Relaxed structures: CdZn4Se5

Biaxial strain was applied to CdZn4Se5 in the (100) plane. Positive strain is tensile. Indices refer to the conventional cell of the ordered crystal (I-4m2). On the cubic axes of the simpler crystal in which Zn and Cd aren't told apart, (100) is of the type {110}. The atoms and the rest of the lattice relaxed, so that the only stress is the imposed one.

CdZn4Se5 (I-4m2), -1% biaxial strain in the (100) plane, relaxed in PBEsol (VASP):
{"group": "Imm2", "cell": {"a": 4.0, "b": 4.074, "c": 28.494}, "sites": [["Cd", "2a", 0, 0, 0.5004], ["Se", "2b", 0, 0.5, 0.1533], ["Se", "2b", 0, 0.5, 0.346], ["Se", "2b", 0, 0.5, 0.5574], ["Se", "2b", 0, 0.5, 0.7496], ["Se", "2b", 0, 0.5, 0.9419], ["Zn", "2a", 0, 0, 0.1058], ["Zn", "2a", 0, 0, 0.2985], ["Zn", "2a", 0, 0, 0.7022], ["Zn", "2a", 0, 0, 0.8949]]}

CdZn4Se5 (I-4m2), -2% biaxial strain in the (100) plane, relaxed in PBEsol (VASP):
{"group": "Imm2", "cell": {"a": 3.959, "b": 4.111, "c": 28.206}, "sites": [["Cd", "2a", 0, 0, 0.5009], ["Se", "2b", 0, 0.5, 0.153], ["Se", "2b", 0, 0.5, 0.3455], ["Se", "2b", 0, 0.5, 0.5571], ["Se", "2b", 0, 0.5, 0.7493], ["Se", "2b", 0, 0.5, 0.9415], ["Zn", "2a", 0, 0, 0.1063], ["Zn", "2a", 0, 0, 0.2988], ["Zn", "2a", 0, 0, 0.7026], ["Zn", "2a", 0, 0, 0.8952]]}

CdZn4Se5 (I-4m2), -3% biaxial strain in the (100) plane, relaxed in PBEsol (VASP):
{"group": "Imm2", "cell": {"a": 3.919, "b": 4.15, "c": 27.918}, "sites": [["Cd", "2a", 0, 0, 0.5013], ["Se", "2b", 0, 0.5, 0.1526], ["Se", "2b", 0, 0.5, 0.3451], ["Se", "2b", 0, 0.5, 0.5567], ["Se", "2b", 0, 0.5, 0.7488], ["Se", "2b", 0, 0.5, 0.941], ["Zn", "2a", 0, 0, 0.1068], ["Zn", "2a", 0, 0, 0.2992], ["Zn", "2a", 0, 0, 0.703], ["Zn", "2a", 0, 0, 0.8955]]}

CdZn4Se5 (I-4m2), -3% biaxial strain in the (100) plane, other dimensions held, relaxed in PBEsol (VASP):
{"group": "Imm2", "cell": {"a": 3.919, "b": 4.04, "c": 27.918}, "sites": [["Cd", "2a", 0, 0, 0.5007], ["Se", "2b", 0, 0.5, 0.1531], ["Se", "2b", 0, 0.5, 0.3456], ["Se", "2b", 0, 0.5, 0.5573], ["Se", "2b", 0, 0.5, 0.7493], ["Se", "2b", 0, 0.5, 0.9414], ["Zn", "2a", 0, 0, 0.1063], ["Zn", "2a", 0, 0, 0.2987], ["Zn", "2a", 0, 0, 0.7025], ["Zn", "2a", 0, 0, 0.895]]}
